Relaxed structures: Sc2SeTe2

Biaxial strain was applied to Sc2SeTe2 in the (0001) plane. Positive strain is tensile. The atoms and the rest of the lattice relaxed, so that the only stress is the imposed one.

Sc2SeTe2 (R3m), -2.4% biaxial strain in the (0001) plane, relaxed in r2SCAN+rVV10 (VASP):
{"group": "R3m", "cell": {"a": 3.933, "c": 60.471}, "sites": [["Sc", "3a", 0, 0, 0.2016], ["Sc", "3a", 0, 0, 0.3038], ["Sc", "3a", 0, 0, 0.694], ["Sc", "3a", 0, 0, 0.803], ["Se", "3a", 0, 0, 0.8896], ["Se", "3a", 0, 0, 0.9989], ["Te", "3a", 0, 0, 0.1092], ["Te", "3a", 0, 0, 0.388], ["Te", "3a", 0, 0, 0.5021], ["Te", "3a", 0, 0, 0.6098]]}

Sc2SeTe2 (R3m), -2.4% biaxial strain in the (0001) plane, relaxed in rev-vdW-DF2 (VASP):
{"group": "R3m", "cell": {"a": 3.911, "c": 59.958}, "sites": [["Sc", "3a", 0, 0, 0.2017], ["Sc", "3a", 0, 0, 0.3041], ["Sc", "3a", 0, 0, 0.6939], ["Sc", "3a", 0, 0, 0.8027], ["Se", "3a", 0, 0, 0.8902], ["Se", "3a", 0, 0, 0.9991], ["Te", "3a", 0, 0, 0.1083], ["Te", "3a", 0, 0, 0.3888], ["Te", "3a", 0, 0, 0.5019], ["Te", "3a", 0, 0, 0.6093]]}

Sc2SeTe2 (R3m), -1.2% biaxial strain in the (0001) plane, relaxed in r2SCAN+rVV10 (VASP):
{"group": "R3m", "cell": {"a": 3.982, "c": 60.052}, "sites": [["Sc", "3a", 0, 0, 0.2017], ["Sc", "3a", 0, 0, 0.3037], ["Sc", "3a", 0, 0, 0.694], ["Sc", "3a", 0, 0, 0.803], ["Se", "3a", 0, 0, 0.8893], ["Se", "3a", 0, 0, 0.9989], ["Te", "3a", 0, 0, 0.1095], ["Te", "3a", 0, 0, 0.3878], ["Te", "3a", 0, 0, 0.5021], ["Te", "3a", 0, 0, 0.61]]}

Sc2SeTe2 (R3m), -1.2% biaxial strain in the (0001) plane, relaxed in rev-vdW-DF2 (VASP):
{"group": "R3m", "cell": {"a": 3.959, "c": 59.543}, "sites": [["Sc", "3a", 0, 0, 0.1973], ["Sc", "3a", 0, 0, 0.3059], ["Sc", "3a", 0, 0, 0.6962], ["Sc", "3a", 0, 0, 0.7983], ["Se", "3a", 0, 0, 0.0009], ["Se", "3a", 0, 0, 0.1101], ["Te", "3a", 0, 0, 0.3905], ["Te", "3a", 0, 0, 0.498], ["Te", "3a", 0, 0, 0.6114], ["Te", "3a", 0, 0, 0.8914]]}

Sc2SeTe2 (R3m), +1.2% biaxial strain in the (0001) plane, relaxed in r2SCAN+rVV10 (VASP):
{"group": "R3m", "cell": {"a": 4.078, "c": 59.213}, "sites": [["Sc", "3a", 0, 0, 0.197], ["Sc", "3a", 0, 0, 0.306], ["Sc", "3a", 0, 0, 0.6963], ["Sc", "3a", 0, 0, 0.7982], ["Se", "3a", 0, 0, 0.0011], ["Se", "3a", 0, 0, 0.1113], ["Te", "3a", 0, 0, 0.3896], ["Te", "3a", 0, 0, 0.4978], ["Te", "3a", 0, 0, 0.6126], ["Te", "3a", 0, 0, 0.89]]}

Sc2SeTe2 (R3m), +1.2% biaxial strain in the (0001) plane, relaxed in rev-vdW-DF2 (VASP):
{"group": "R3m", "cell": {"a": 4.055, "c": 58.753}, "sites": [["Sc", "3a", 0, 0, 0.1972], ["Sc", "3a", 0, 0, 0.3059], ["Sc", "3a", 0, 0, 0.6962], ["Sc", "3a", 0, 0, 0.7982], ["Se", "3a", 0, 0, 0.001], ["Se", "3a", 0, 0, 0.1107], ["Te", "3a", 0, 0, 0.3901], ["Te", "3a", 0, 0, 0.498], ["Te", "3a", 0, 0, 0.6119], ["Te", "3a", 0, 0, 0.8908]]}

Sc2SeTe2 (R3m), +2.4% biaxial strain in the (0001) plane, relaxed in r2SCAN+rVV10 (VASP):
{"group": "R3m", "cell": {"a": 4.127, "c": 58.766}, "sites": [["Sc", "3a", 0, 0, 0.197], ["Sc", "3a", 0, 0, 0.3059], ["Sc", "3a", 0, 0, 0.6964], ["Sc", "3a", 0, 0, 0.7981], ["Se", "3a", 0, 0, 0.0012], ["Se", "3a", 0, 0, 0.1115], ["Te", "3a", 0, 0, 0.3895], ["Te", "3a", 0, 0, 0.4978], ["Te", "3a", 0, 0, 0.6129], ["Te", "3a", 0, 0, 0.8898]]}

Sc2SeTe2 (R3m), +2.4% biaxial strain in the (0001) plane, relaxed in rev-vdW-DF2 (VASP):
{"group": "R3m", "cell": {"a": 4.103, "c": 58.283}, "sites": [["Sc", "3a", 0, 0, 0.1972], ["Sc", "3a", 0, 0, 0.3059], ["Sc", "3a", 0, 0, 0.6963], ["Sc", "3a", 0, 0, 0.798], ["Se", "3a", 0, 0, 0.001], ["Se", "3a", 0, 0, 0.111], ["Te", "3a", 0, 0, 0.3899], ["Te", "3a", 0, 0, 0.498], ["Te", "3a", 0, 0, 0.6121], ["Te", "3a", 0, 0, 0.8906]]}

Sc2SeTe2 (R3m), +2.4% biaxial strain in the (0001) plane, other dimensions held, relaxed in r2SCAN+rVV10 (VASP):
{"group": "R3m", "cell": {"a": 4.127, "c": 59.65}, "sites": [["Sc", "3a", 0, 0, 0.1968], ["Sc", "3a", 0, 0, 0.3061], ["Sc", "3a", 0, 0, 0.696], ["Sc", "3a", 0, 0, 0.7985], ["Se", "3a", 0, 0, 0.0011], ["Se", "3a", 0, 0, 0.1122], ["Te", "3a", 0, 0, 0.3888], ["Te", "3a", 0, 0, 0.4979], ["Te", "3a", 0, 0, 0.6133], ["Te", "3a", 0, 0, 0.8893]]}

Sc2SeTe2 (R3m), +2.4% biaxial strain in the (0001) plane, other dimensions held, relaxed in rev-vdW-DF2 (VASP):
{"group": "R3m", "cell": {"a": 4.103, "c": 59.134}, "sites": [["Sc", "3a", 0, 0, 0.197], ["Sc", "3a", 0, 0, 0.306], ["Sc", "3a", 0, 0, 0.696], ["Sc", "3a", 0, 0, 0.7984], ["Se", "3a", 0, 0, 0.0009], ["Se", "3a", 0, 0, 0.1116], ["Te", "3a", 0, 0, 0.3893], ["Te", "3a", 0, 0, 0.498], ["Te", "3a", 0, 0, 0.6126], ["Te", "3a", 0, 0, 0.8901]]}
